Relaxed structures: TiTaNbC3

The Ti and Nb atoms of TiTaNbC3 were arranged in different patterns on the sites that they share. All patterns used one cell of 12 atoms with 4 of these sites, and the atoms and the lattice relaxed.

TiTaNbC3 (P-3m1), P-3m1 order with 33% unlike pairs, relaxed in PBE (Quantum ESPRESSO):
{"group": "P-3m1", "cell": {"a": 3.139, "c": 15.329}, "sites": [["C", "2c", 0, 0, 0.2544], ["C", "2d", "1/3", "2/3", 0.4165], ["C", "2d", "1/3", "2/3", 0.9162], ["Nb", "2d", "1/3", "2/3", 0.1702], ["Ta", "1a", 0, 0, 0], ["Ta", "1b", 0, 0, 0.5], ["Ti", "2d", "1/3", "2/3", 0.6659]]}

TiTaNbC3 (P-3m1), P-3m1 order with 0% unlike pairs, relaxed in PBE (Quantum ESPRESSO):
{"group": "P-3m1", "cell": {"a": 3.139, "c": 15.331}, "sites": [["C", "1a", 0, 0, 0], ["C", "1b", 0, 0, 0.5], ["C", "2d", "1/3", "2/3", 0.1708], ["C", "2d", "1/3", "2/3", 0.6622], ["Nb", "2d", "1/3", "2/3", 0.916], ["Ta", "2c", 0, 0, 0.2549], ["Ti", "2d", "1/3", "2/3", 0.4205]]}
